MgTmMnSn2 (P4/nmm)

The starting structure is that of BaMg2Sn2 (P4/nmm), with Ba replaced by Tm, and the Mg on one of its sites replaced by Mn.

VASP relaxed the atoms and the lattice in PBE, with PBE PAW potentials (Mg, Mn_pv, Sn_d, Tm_3), a 520 eV cutoff, Gaussian smearing of 0.1 eV and 6×6×1 k-points along the computed cell's own vectors. The spins are collinear and spin–orbit coupling is left out, so no moment has an orbital part. An atom's moment is the part within a sphere round it, so the atoms' moments needn't add up to the cell's. In a test, such moments on V to Ni lay typically 0.2 to 0.4 μB from measured ordered moments. In a test, a search of spin orders like the one below ended with antiparallel spins for three in four known antiferromagnets, and with parallel ones for seven in eight ferromagnets.

Computing times, on virtual CPUs of a shared Intel Xeon server
Method | k-points | Work | Runs | Total CPU time
PBE (VASP) | 6×6×1 | 1 cell of 20 atoms, relaxed | 9 | 8.6 h
A total includes any relaxation, mostly from another method's geometry, and further runs for band edges, spin states, other properties or references, whose cells and meshes can differ.

The atoms moved far, or the cell changed much in shape, as it relaxed. So its bonds may not be those of the starting structure. The 4f electrons of Tm are frozen in the core, as in Tm³⁺, so no computed moment includes theirs. By Hund's rules the free ion has 7 μB, from spin and orbit together, and a crystal's field can lower that. The PBE formation energy is against the pure elements, each relaxed by the same method, and has no fitted corrections. In a test on known compounds, such values lay typically 0.05 eV per atom from measured enthalpies, and over 0.18 in one case of ten. It doesn't show whether the crystal is stable against other compounds.

The crystal is tetragonal, P4/nmm (No. 129, origin choice 1), with a = 4.367 Å, c = 25.347 Å. These and the sites are of the conventional cell, and the computed one has 20 atoms.

Element | Site | Position | Spin moment in PBE, without the 4f electrons of Tm (μB)
Mg | 2a | 0, 0, 0 | 0.00
Mg | 2c | 1/2, 0, 0.4193 | 0.00
Mn | 4f | 0, 0, 0.2446 | 3.17
Sn | 2c | 1/2, 0, 0.3087 | −0.05
Sn | 2b | 0, 0, 1/2 | 0.00
Sn | 2c | 0, 1/2, 0.1851 | −0.09
Sn | 2c | 0, 1/2, 0.0739 | −0.02
Tm | 2c | 0, 1/2, 0.3320 | −0.15
Tm | 2c | 1/2, 0, 0.1424 | −0.10

Net spin moment of the 20-atom cell, without the 4f electrons of Tm: PBE gives 12.07 μB
Formation energy: PBE gives −0.139 eV/atom
Volume: PBE gives 24.16 Å³ per atom

In PBE the state given has parallel spins, and no gap or one of under 0.1 eV. Its spins started with sizes of 4 μB on Mn. The crystal was first relaxed from a start with parallel spins, and two other patterns of signs were then tried at that geometry. The first state is the one given. The nearest other had antiparallel spins that cancel, and lay 1 meV per atom of Mn above it. So small a difference leaves the true order open. The relaxation kept the symmetry of the atoms and their starting spins. Any distortions of under 0.02 Å were then averaged out.